Relaxed structures: TiSi

Shear strain was applied to TiSi between [010] and [001]. The strain is the decrease of the right angle between them, in hundredths of a radian. Only the atoms relaxed in the strained cells.

TiSi (Pnma), relaxed in rMS-RPBEl (VASP):
{"group": "Pnma", "cell": {"a": 6.523, "b": 3.645, "c": 5.017}, "sites": [["Si", "4c", 0.0447, 0.25, 0.6443], ["Ti", "4c", 0.1749, 0.25, 0.1272]]}

TiSi (Pnma), relaxed in r2SCAN+D3(BJ)-ATM (our DFT code):
{"group": "Pnma", "cell": {"a": 6.47, "b": 3.622, "c": 4.971}, "sites": [["Si", "4c", 0.0439, 0.25, 0.6447], ["Ti", "4c", 0.1758, 0.25, 0.1286]]}

TiSi (Pnma), +1.5% shear strain between [010] and [001], relaxed in r2SCAN (our DFT code):
{"group": "P2_1/c", "cell": {"a": 3.636, "b": 6.501, "c": 6.128, "beta": 125.52}, "sites": [["Si", "4e", 0.1059, 0.0439, 0.3553], ["Ti", "4e", 0.3798, 0.676, 0.6286]]}

TiSi (Pnma), +1.5% shear strain between [010] and [001], relaxed in PBEsol (our DFT code):
{"group": "P2_1/c", "cell": {"a": 3.622, "b": 6.452, "c": 6.101, "beta": 125.56}, "sites": [["Si", "4e", 0.1042, 0.0441, 0.3536], ["Ti", "4e", 0.3806, 0.6761, 0.6294]]}

TiSi (Pnma), +1.5% shear strain between [010] and [001], relaxed in rMS-RPBEl (VASP):
{"group": "P2_1/c", "cell": {"a": 3.646, "b": 6.523, "c": 6.157, "beta": 125.44}, "sites": [["Si", "4e", 0.1062, 0.0447, 0.3557], ["Ti", "4e", 0.3779, 0.6749, 0.6271]]}

TiSi (Pnma), +1.5% shear strain between [010] and [001], relaxed in r2SCAN+D3(BJ)-ATM (our DFT code):
{"group": "P2_1/c", "cell": {"a": 3.622, "b": 6.47, "c": 6.107, "beta": 125.52}, "sites": [["Si", "4e", 0.1058, 0.0439, 0.3552], ["Ti", "4e", 0.3798, 0.6759, 0.6286]]}

TiSi (Pnma), +1.5% shear strain between [010] and [001], relaxed in HSE06 (our DFT code):
{"group": "P2_1/c", "cell": {"a": 3.616, "b": 6.465, "c": 6.112, "beta": 125.41}, "sites": [["Si", "4e", 0.1051, 0.0452, 0.3545], ["Ti", "4e", 0.3788, 0.6743, 0.6276]]}

TiSi (Pnma), +3% shear strain between [010] and [001], relaxed in r2SCAN (our DFT code):
{"group": "P2_1/c", "cell": {"a": 3.636, "b": 6.501, "c": 6.084, "beta": 124.96}, "sites": [["Si", "4e", 0.1064, 0.0439, 0.3552], ["Ti", "4e", 0.3809, 0.6761, 0.6286]]}

TiSi (Pnma), +3% shear strain between [010] and [001], relaxed in PBEsol (our DFT code):
{"group": "P2_1/c", "cell": {"a": 3.623, "b": 6.452, "c": 6.057, "beta": 124.99}, "sites": [["Si", "4e", 0.1046, 0.0441, 0.3534], ["Ti", "4e", 0.3819, 0.6762, 0.6294]]}

TiSi (Pnma), +3% shear strain between [010] and [001], relaxed in rMS-RPBEl (VASP):
{"group": "P2_1/c", "cell": {"a": 3.646, "b": 6.523, "c": 6.113, "beta": 124.88}, "sites": [["Si", "4e", 0.1066, 0.0446, 0.3555], ["Ti", "4e", 0.3785, 0.6751, 0.627]]}

TiSi (Pnma), +3% shear strain between [010] and [001], relaxed in r2SCAN+D3(BJ)-ATM (our DFT code):
{"group": "P2_1/c", "cell": {"a": 3.623, "b": 6.47, "c": 6.063, "beta": 124.95}, "sites": [["Si", "4e", 0.1063, 0.0439, 0.3551], ["Ti", "4e", 0.381, 0.6759, 0.6286]]}

TiSi (Pnma), +3% shear strain between [010] and [001], relaxed in HSE06 (our DFT code):
{"group": "P2_1/c", "cell": {"a": 3.616, "b": 6.465, "c": 6.068, "beta": 124.84}, "sites": [["Si", "4e", 0.1055, 0.0451, 0.3544], ["Ti", "4e", 0.38, 0.6744, 0.6276]]}

TiSi (Pnma), +4.5% shear strain between [010] and [001], relaxed in r2SCAN (our DFT code):
{"group": "P2_1/c", "cell": {"a": 3.636, "b": 6.501, "c": 6.04, "beta": 124.39}, "sites": [["Si", "4e", 0.1067, 0.0439, 0.3549], ["Ti", "4e", 0.3821, 0.6763, 0.6287]]}

TiSi (Pnma), +4.5% shear strain between [010] and [001], relaxed in PBEsol (our DFT code):
{"group": "P2_1/c", "cell": {"a": 3.623, "b": 6.452, "c": 6.013, "beta": 124.43}, "sites": [["Si", "4e", 0.105, 0.0442, 0.3532], ["Ti", "4e", 0.3831, 0.6764, 0.6294]]}

TiSi (Pnma), +4.5% shear strain between [010] and [001], relaxed in rMS-RPBEl (VASP):
{"group": "P2_1/c", "cell": {"a": 3.647, "b": 6.523, "c": 6.069, "beta": 124.31}, "sites": [["Si", "4e", 0.1068, 0.0445, 0.3552], ["Ti", "4e", 0.3793, 0.6755, 0.6269]]}

TiSi (Pnma), +4.5% shear strain between [010] and [001], relaxed in r2SCAN+D3(BJ)-ATM (our DFT code):
{"group": "P2_1/c", "cell": {"a": 3.623, "b": 6.47, "c": 6.019, "beta": 124.39}, "sites": [["Si", "4e", 0.1067, 0.0439, 0.3549], ["Ti", "4e", 0.3822, 0.6761, 0.6286]]}

TiSi (Pnma), +4.5% shear strain between [010] and [001], relaxed in HSE06 (our DFT code):
{"group": "P2_1/c", "cell": {"a": 3.617, "b": 6.465, "c": 6.024, "beta": 124.28}, "sites": [["Si", "4e", 0.1057, 0.0451, 0.3541], ["Ti", "4e", 0.3813, 0.6746, 0.6277]]}
